Relaxed structures: Co3Ni3Cu

The amount of Fe in Co3Ni3Cu was varied, by putting it in place of one Co atom (next to 9 Co and 3 Cu) in cells of 28 and 14 atoms. In each cell the atoms and the lattice relaxed.

Fe substituting for Co (next to 9 Co and 3 Cu) in Co3Ni3Cu (R3m), 8.33% Fe, spin-polarized, relaxed in PBEsol:
{"group": "R3m", "cell": {"a": 4.908, "c": 42.38}, "sites": [["Co", "3a", 0, 0, 0.4285], ["Co", "3a", 0, 0, 0.9996], ["Co", "9b", 0.0005, 0.5003, 0.2874], ["Co", "9b", 0.1667, 0.3335, 0.7619], ["Co", "9b", 0.1675, 0.3351, 0.3337], ["Cu", "3a", 0, 0, 0.5713], ["Cu", "9b", 0.0006, 0.5003, 0.5711], ["Fe", "3a", 0, 0, 0.2872], ["Ni", "3a", 0, 0, 0.1421], ["Ni", "3a", 0, 0, 0.7148], ["Ni", "3a", 0, 0, 0.856], ["Ni", "9b", 0, 0.5, 0.7145], ["Ni", "9b", 0.0001, 0.5, 0.142], ["Ni", "9b", 0.1668, 0.3335, 0.1895]]}

Fe substituting for Co (next to 9 Co and 3 Cu) in Co3Ni3Cu (R3m), 16.7% Fe, spin-polarized, relaxed in PBEsol:
14
Lattice="1.2269 2.125 0 -1.2269 2.125 0 1.2269 -0.7083 28.3097" pbc="T T T"
Ni 0 2.833 2.02
Co 0 1.417 4.025
Ni 1.227 2.125 6.006
Ni 0 2.833 8.015
Cu 0 1.417 10.07
Fe 1.227 2.125 12.176
Co 1.227 0.708 14.21
Ni 0 1.417 16.218
Co 1.227 2.125 18.226
Ni 1.227 0.708 20.209
Ni 0 1.417 22.218
Cu 1.227 2.125 24.267
Co 1.227 0.708 26.361
Co 0 1.417 28.302
